Relaxed structures: VSnS4

In VSnS4, every V atom was replaced by Ti or Zr. Each began in the structure of VSnS4, and the atoms and the lattice relaxed within its symmetry.

VSnS4 (Cmmm), spin-polarized, unstable to distortion according to a learned potential, relaxed in r2SCAN (VASP):
{"group": "Cmmm", "cell": {"a": 8.116, "b": 8.147, "c": 3.75}, "sites": [["S", "4h", 0.1813, 0, 0.5], ["S", "4i", 0, 0.2933, 0], ["Sn", "2c", 0, 0.5, 0.5], ["V", "2a", 0, 0, 0]]}

TiSnS4 (Cmmm), unstable to distortion according to a learned potential, relaxed in r2SCAN (VASP):
{"group": "Cmmm", "cell": {"a": 8.341, "b": 8.448, "c": 3.65}, "sites": [["S", "4g", 0.2029, 0.5, 0], ["S", "4j", 0, 0.1858, 0.5], ["Sn", "2c", 0, 0.5, 0.5], ["Ti", "2a", 0, 0, 0]]}

ZrSnS4 (Cmmm), unstable to distortion according to a learned potential, relaxed in PBE (SIESTA):
{"group": "Cmmm", "cell": {"a": 8.65, "b": 8.786, "c": 3.811}, "sites": [["S", "4g", 0.1984, 0.5, 0], ["S", "4j", 0, 0.1912, 0.5], ["Sn", "2c", 0, 0.5, 0.5], ["Zr", "2a", 0, 0, 0]]}

ZrSnS4 (Cmmm), held on the lattice of VSnS4, relaxed in PBEsol (GPAW):
{"group": "Cmmm", "cell": {"a": 8.046, "b": 8.066, "c": 3.735}, "sites": [["S", "4h", 0.1969, 0, 0.5], ["S", "4i", 0, 0.3019, 0], ["Sn", "2c", 0, 0.5, 0.5], ["Zr", "2a", 0, 0, 0]]}

ZrSnS4 (Cmmm), held on the lattice of VSnS4, relaxed in r2SCAN (VASP):
{"group": "Cmmm", "cell": {"a": 8.116, "b": 8.147, "c": 3.75}, "sites": [["S", "4h", 0.1975, 0, 0.5], ["S", "4i", 0, 0.3028, 0], ["Sn", "2c", 0, 0.5, 0.5], ["Zr", "2a", 0, 0, 0]]}

ZrSnS4 (Cmmm), held on the lattice of VSnS4, relaxed in PBE (SIESTA):
{"group": "Cmmm", "cell": {"a": 8.233, "b": 8.235, "c": 3.811}, "sites": [["S", "4h", 0.1944, 0, 0.5], ["S", "4i", 0, 0.301, 0], ["Sn", "2c", 0, 0.5, 0.5], ["Zr", "2a", 0, 0, 0]]}
